Computed properties of HfSi4C5 (I-4m2)

This crystal was derived from SnSi4C5 (I-4m2; itself made from SiC by substitution) by replacing Sn by Pb, then replacing Pb by Hf.

How was it computed?
The geometry is from PBEsol (our DFT code, 420 eV cutoff) under symmetry constraints. Single-point runs followed with the hybrid r2SCAN0 (our DFT code) and TASK (GPAW). Values from the machine-learned potential PET-MAD-S 1.6+D3(BJ) follow a separate relaxation.

Computing times, on virtual CPUs of a shared Intel Xeon (Granite Rapids) server
Method | k-points | One run
PBEsol (our DFT code) | 9×9×9 | 82 s on 1 CPU
TASK (GPAW) | 9×9×9 | not given
r2SCAN0 (our DFT code) | 5×5×5 | 4.7 min on 2 CPUs
PET-MAD-S 1.6+D3(BJ) | n/a | under 1 s on 1 CPU
One run is the wall time to compute the 10-atom cell from scratch, at fixed geometry with those k-points, plus any analysis of its bands, orbitals and charges, which differs between methods.

The formation energy's elemental references include diamond-cubic C.

What does the calculation predict?
Band gap (eV): PBEsol gives 0.50, r2SCAN0 gives 2.31, TASK gives 1.12
Formation energy (eV/atom): PBEsol gives −0.124, PET-MAD-S 1.6+D3(BJ) gives −0.248
Volume per atom (Å³): PBEsol gives 11.33, PET-MAD-S 1.6+D3(BJ) gives 11.24
Harmonic-mean electron mass (m_e): PBEsol gives 0.291, TASK gives 0.290
Highest TO phonon at Γ (cm⁻¹): PBEsol gives 862, PET-MAD-S 1.6+D3(BJ) gives 892

In PBEsol the gap is nearly direct; the valence edge is mainly C p. The tight-binding model GFN1-xTB disagrees on the harmonic-mean electron mass, giving 0.917 m_e.

What is known of its stability?
At 0 K, PBEsol finds it unstable against strain.

Where are the atoms?
Tetragonal, I-4m2 (No. 119), with a = 3.161 Å, c = 22.685 Å
C 4e (0, 0, 0.1881), 4e (0, 0, 0.4059), 2a (0, 0, 0)
Si 4f (1/2, 0, 0.0471), 4f (0, 1/2, 0.1419)
Hf 2d (1/2, 0, 1/4)

Hf has 4 C at 2.11 Å; Si has 4 C at 1.90 to 1.92 Å.